Relaxed structures: V3Pt

Hydrostatic pressure was applied to V3Pt. The atoms and the lattice relaxed at each pressure.

V3Pt (Pm-3n), relaxed in TM (VASP):
{"group": "Pm-3n", "cell": {"a": 4.778}, "sites": [["Pt", "2a", 0, 0, 0], ["V", "6c", 0, 0.5, 0.25]]}

V3Pt (Pm-3n), at 1.5 GPa, relaxed in r2SCAN (VASP):
{"group": "Pm-3n", "cell": {"a": 4.778}, "sites": [["Pt", "2a", 0, 0, 0], ["V", "6c", 0, 0.5, 0.25]]}

V3Pt (Pm-3n), at 1.5 GPa, relaxed in PBEsol (VASP):
{"group": "Pm-3n", "cell": {"a": 4.744}, "sites": [["Pt", "2a", 0, 0, 0], ["V", "6c", 0, 0.5, 0.25]]}

V3Pt (Pm-3n), at 3 GPa, relaxed in r2SCAN (VASP):
{"group": "Pm-3n", "cell": {"a": 4.768}, "sites": [["Pt", "2a", 0, 0, 0], ["V", "6c", 0, 0.5, 0.25]]}

V3Pt (Pm-3n), at 3 GPa, relaxed in PBEsol (VASP):
{"group": "Pm-3n", "cell": {"a": 4.735}, "sites": [["Pt", "2a", 0, 0, 0], ["V", "6c", 0, 0.5, 0.25]]}

V3Pt (Pm-3n), at 4.5 GPa, relaxed in r2SCAN (VASP):
{"group": "Pm-3n", "cell": {"a": 4.759}, "sites": [["Pt", "2a", 0, 0, 0], ["V", "6c", 0, 0.5, 0.25]]}

V3Pt (Pm-3n), at 4.5 GPa, relaxed in PBEsol (VASP):
{"group": "Pm-3n", "cell": {"a": 4.726}, "sites": [["Pt", "2a", 0, 0, 0], ["V", "6c", 0, 0.5, 0.25]]}

V3Pt (Pm-3n), at 6 GPa, relaxed in r2SCAN (VASP):
{"group": "Pm-3n", "cell": {"a": 4.75}, "sites": [["Pt", "2a", 0, 0, 0], ["V", "6c", 0, 0.5, 0.25]]}

V3Pt (Pm-3n), at 6 GPa, relaxed in PBEsol (VASP):
{"group": "Pm-3n", "cell": {"a": 4.717}, "sites": [["Pt", "2a", 0, 0, 0], ["V", "6c", 0, 0.5, 0.25]]}
